RbClF6 (R-3m)

This crystal was derived from RbBrF6 (R-3m) by replacing Br by Cl.

Our DFT code relaxed the cell in r2SCAN, with our DFT code's soft PAW datasets, plane waves to 500 eV, Gaussian smearing of 0.02 eV. That geometry also served for the hybrid HSE06 (VASP). A copy was also relaxed with PBEsol (our DFT code).

Computing times, on virtual CPUs of a shared Intel Xeon server
Method | k-points | One run
r2SCAN (our DFT code) | 5×5×5 | 36 s on 1 CPU
PBEsol (our DFT code) | 5×5×5 | 23 s on 1 CPU
TM (VASP) | 5×5×5 | not given
r2SCAN+D3(BJ)-ATM (our DFT code) | 5×5×5 | 21 s on 1 CPU
r2SCAN0 (VASP) | 3×3×3 | not given
HSE06 (VASP) | 3×3×3 | not given
RPA@r2SCAN (VASP) | n/a | not given
One run is the wall time to compute the 8-atom cell from scratch, at fixed geometry with those k-points, plus any analysis of its bands, orbitals and charges, which differs between methods. The RPA's time for a cell covers about twenty starts of its program, on the primitive cell and several k-meshes, which count as one run.

Band gap (eV): r2SCAN gives 3.61, HSE06 gives 4.49, PBEsol gives 3.42
Formation energy (eV/atom): r2SCAN gives −1.276, PBEsol gives −1.295
Volume per atom (Å³): r2SCAN gives 15.69, PBEsol gives 16.15
Mean static permittivity: r2SCAN gives 9.0, PBEsol gives 10.0
Bulk modulus (GPa): PBEsol gives 14
Harmonic-mean hole mass (m_e): r2SCAN gives 4.69, PBEsol gives 4.90

In r2SCAN the gap is indirect; the valence edge is mainly F p; the conduction edge is mainly Cl p and F p. In VASP, PBEsol gives a volume per atom of 15.81 Å³ (while in our DFT code it gives 16.15 Å³) and a mean static permittivity of 8.7 (while in our DFT code it gives 10.0). Local-orbital optB88-vdW in the program SIESTA disagrees on the bulk modulus, giving 37 GPa.

At 0 K, r2SCAN finds it unstable, with imaginary vibration at the zone centre (down to 39i cm⁻¹), though local-orbital optB88-vdW in the program SIESTA finds no imaginary vibration at the zone centre. The RPA's numerical error is about 5 meV per atom in a crystal with a clear gap and 15 in one without, or at times three times that, so it doesn't resolve smaller differences. In RPA@r2SCAN (VASP), at the r2SCAN geometry, this crystal's formation energy from the elements is −1.036 eV/atom.

Trigonal, R-3m (No. 166, hexagonal axes), with a = 7.658 Å, c = 7.416 Å
F 18h (0.2193, 0.1096, 0.358)
Cl 3b (0, 0, 1/2)
Rb 3a (0, 0, 0)

Cl has 6 F at 1.80 Å.